Relaxed structures: WPt3

Films of WPt3 were cut with (001) or (100) faces. Each has the bulk's composition, and bare surfaces. Indices refer to the conventional cell of the ordered crystal (Pmmn). On the hexagonal axes of the simpler crystal in which W and Pt aren't told apart, (001) is of the type {10-10} and (100) is of the type {0001}. The in-plane lattice was held at the bulk's, and all atoms relaxed.

WPt3 (Pmmn), relaxed in r2SCAN:
{"group": "Pmmn", "origin": 2, "cell": {"a": 4.575, "b": 5.488, "c": 4.85}, "sites": [["Pt", "2b", 0.25, 0.75, 0.1452], ["Pt", "4e", 0.25, 0.5009, 0.6615], ["W", "2a", 0.25, 0.25, 0.1616]]}

WPt3 (Pmmn), relaxed in PBEsol:
{"group": "Pmmn", "origin": 2, "cell": {"a": 4.548, "b": 5.472, "c": 4.826}, "sites": [["Pt", "2b", 0.25, 0.75, 0.1468], ["Pt", "4e", 0.25, 0.501, 0.662], ["W", "2a", 0.25, 0.25, 0.1623]]}

The (001) surface of WPt3 (Pmmn), 9.7 Å film, relaxed in r2SCAN:
16
Lattice="4.5748 0 0 0 5.4873 0 0 0 21.0924" pbc="T T F"
Pt 2.287 1.361 6.655
Pt 2.287 4.126 6.655
Pt 0 2.744 7.227
W 0 0 7.357
W 2.287 2.744 8.894
Pt 2.287 0 9
Pt 0 1.386 9.689
Pt 0 4.101 9.689
Pt 2.287 1.357 11.403
Pt 2.287 4.13 11.403
Pt 0 2.744 12.093
W 0 0 12.198
W 2.287 2.744 13.735
Pt 2.287 0 13.865
Pt 0 1.382 14.438
Pt 0 4.105 14.438

The (001) surface of WPt3 (Pmmn), 9.7 Å film, relaxed in PBEsol:
16
Lattice="4.548 0 0 0 5.472 0 0 0 21.0924" pbc="T T F"
Pt 2.274 1.357 6.669
Pt 2.274 4.115 6.669
Pt 0 2.736 7.258
W 0 0 7.362
W 2.274 2.736 8.907
Pt 2.274 0 9.001
Pt 0 1.38 9.703
Pt 0 4.092 9.703
Pt 2.274 1.356 11.389
Pt 2.274 4.116 11.389
Pt 0 2.736 12.091
W 0 0 12.186
W 2.274 2.736 13.73
Pt 2.274 0 13.834
Pt 0 1.379 14.423
Pt 0 4.093 14.423

The (100) surface of WPt3 (Pmmn), 9.1 Å film, relaxed in r2SCAN:
16
Lattice="5.4873 0 0 0 4.8499 0 0 0 19.8228" pbc="T T F"
Pt 0 0.779 6.493
Pt 1.376 3.278 6.465
Pt 4.111 3.278 6.465
W 2.744 0.769 6.656
W 0 4.071 8.658
Pt 1.371 1.662 8.778
Pt 4.116 1.662 8.778
Pt 2.744 4.181 8.831
Pt 0 0.669 10.992
Pt 1.373 3.188 11.045
Pt 4.115 3.188 11.045
W 2.744 0.778 11.165
W 0 4.081 13.167
Pt 2.744 4.071 13.33
Pt 1.368 1.572 13.358
Pt 4.12 1.572 13.358

The (100) surface of WPt3 (Pmmn), 9.1 Å film, relaxed in PBEsol:
16
Lattice="5.472 0 0 0 4.826 0 0 0 19.8228" pbc="T T F"
Pt 0 0.776 6.515
Pt 1.371 3.254 6.499
Pt 4.101 3.254 6.499
W 2.736 0.766 6.655
W 0 4.047 8.686
Pt 1.369 1.641 8.788
Pt 4.103 1.641 8.788
Pt 2.736 4.141 8.822
Pt 0 0.685 11.001
Pt 1.367 3.185 11.035
Pt 4.105 3.185 11.035
W 2.736 0.779 11.137
W 0 4.06 13.168
Pt 1.365 1.572 13.324
Pt 4.107 1.572 13.324
Pt 2.736 4.05 13.308
